Trigonal InBiCl6 from first principles

InBiCl6 was built from InSbCl6 (P1) by replacing Sb by Bi.

Method
Our DFT code relaxed the cell in r2SCAN+D3(BJ), with our DFT code's soft PAW datasets, plane waves to 500 eV, Gaussian smearing of 0.02 eV. A copy was also relaxed with the hybrid HSE06+D3 (VASP) and rVV10 (our DFT code).

Computing times, on virtual CPUs of a shared AMD EPYC server
Method | k-points | One run
r2SCAN+D3(BJ) (our DFT code) | 4×4×4 | 32 s on 1 CPU
r2SCAN+D3(BJ) (VASP) | 4×4×4 | not given
rVV10 (our DFT code) | 4×4×4 | 20 s on 1 CPU
mBJ (VASP) | 4×4×4 | not given
HSE06+D3 (VASP) | 3×3×3 | not given
HISS+SOC (our DFT code) | 2×3×3 | 2.8 min on 2 CPUs
One run is the wall time to compute the 8-atom cell from scratch, at fixed geometry with those k-points, plus any analysis of its bands, orbitals and charges, which differs between methods. Semilocal runs correct the energies, forces and stresses of HSE06+D3 (VASP) for a coarse k-mesh, and a single run's time leaves them out.

Spin-orbit coupling is left out of the properties listed below, though the crystal holds Bi. HSE06+D3 (VASP): In tests on layered crystals, this functional mostly had a layer's own lattice within 1%, but put the layers 2 to 3% too far apart. The HSE06+D3 k-mesh is coarse, which can put its gap about 0.05 eV off.

Structure
The crystal is trigonal (P312). Its primitive cell in JSON:
{"lattice_angstrom": [[6.0364, -0.4108, 0.0222], [0.4545, 6.6793, 0.0283], [0.2043, 3.3167, 5.8119]], "species": ["Cl", "Cl", "Cl", "Cl", "Cl", "Cl", "In", "Bi"], "fractional": [[0.2404, 0.3054, 0.0089], [0.2404, 0.6881, 0.3098], [0.2404, 0.0045, 0.6925], [0.7543, 0.3054, 0.6925], [0.7543, 0.0045, 0.3098], [0.7543, 0.6881, 0.0089], [0.9973, 0.9993, 0.0037], [0.9973, 0.3326, 0.3371]]}

Properties
Property | Method and value
Band gap (eV) | r2SCAN+D3(BJ) gives 3.75, HSE06+D3 gives 4.54, rVV10 gives 2.83
Formation energy (eV/atom) | r2SCAN+D3(BJ) gives −1.316, rVV10 gives −1.219
Volume per atom (Å³) | r2SCAN+D3(BJ) gives 29.36, HSE06+D3 gives 30.59, rVV10 gives 29.18
Bulk modulus (GPa) | rVV10 gives 13

In r2SCAN+D3(BJ) the gap is indirect; the valence edge is mainly Cl p; the conduction edge is mainly In s and Cl p.

Stability
At 0 K, r2SCAN+D3(BJ) finds no imaginary vibration at the zone centre.